Relaxed structures: GaAsO4

In GaAsO4, every As atom was replaced by P or Sb. Each began in the structure of GaAsO4, and the atoms and the lattice relaxed within its symmetry.

GaAsO4 (C2221), relaxed in LDA (ABINIT):
{"group": "C222_1", "cell": {"a": 6.828, "b": 6.849, "c": 7.08}, "sites": [["As", "4b", 0, 0.3378, 0.75], ["Ga", "4a", 0.1682, 0, 0.5], ["O", "8c", 0.013, 0.2103, 0.5472], ["O", "8c", 0.1999, 0.4787, 0.778]]}

GaAsO4 (C2221), relaxed in r2SCAN-L (VASP):
{"group": "C222_1", "cell": {"a": 6.903, "b": 7.055, "c": 7.149}, "sites": [["As", "4b", 0, 0.3343, 0.75], ["Ga", "4a", 0.1675, 0, 0.5], ["O", "8c", 0.0132, 0.2081, 0.547], ["O", "8c", 0.1998, 0.4737, 0.7774]]}

GaPO4 (C2221), relaxed in r2SCAN (VASP):
{"group": "C222_1", "cell": {"a": 6.964, "b": 6.988, "c": 6.891}, "sites": [["Ga", "4a", 0.1837, 0, 0.5], ["O", "8c", 0.0269, 0.199, 0.5669], ["O", "8c", 0.177, 0.4464, 0.7824], ["P", "4b", 0, 0.3203, 0.75]]}

GaPO4 (C2221), relaxed in r2SCAN-L (VASP):
{"group": "C222_1", "cell": {"a": 6.933, "b": 6.952, "c": 6.842}, "sites": [["Ga", "4a", 0.1816, 0, 0.5], ["O", "8c", 0.0224, 0.201, 0.5635], ["O", "8c", 0.1795, 0.4501, 0.7784], ["P", "4b", 0, 0.3228, 0.75]]}

GaSbO4 (C2221), held on the lattice of GaAsO4, relaxed in r2SCAN (VASP):
{"group": "C222_1", "cell": {"a": 7.043, "b": 7.051, "c": 7.17}, "sites": [["Ga", "4a", 0.1449, 0, 0.5], ["O", "8c", 0.0075, 0.2201, 0.5232], ["O", "8c", 0.2203, 0.4981, 0.2207], ["Sb", "4b", 0, 0.3541, 0.75]]}

GaSbO4 (C2221), held on the lattice of GaAsO4, relaxed in PBEsol (VASP):
{"group": "C222_1", "cell": {"a": 7.057, "b": 7.062, "c": 7.24}, "sites": [["Ga", "4b", 0, 0.1483, 0.25], ["O", "8c", 0.0023, 0.2803, 0.0303], ["O", "8c", 0.2184, 0.008, 0.2273], ["Sb", "4a", 0.149, 0.5, 0.5]]}

GaSbO4 (C2221), held on the lattice of GaAsO4, relaxed in r2SCAN-L (VASP):
{"group": "C222_1", "cell": {"a": 6.901, "b": 7.056, "c": 7.15}, "sites": [["Ga", "4a", 0.1376, 0, 0.5], ["O", "8c", 0.0027, 0.2245, 0.5196], ["O", "8c", 0.2272, 0.4961, 0.2239], ["Sb", "4b", 0, 0.3563, 0.75]]}
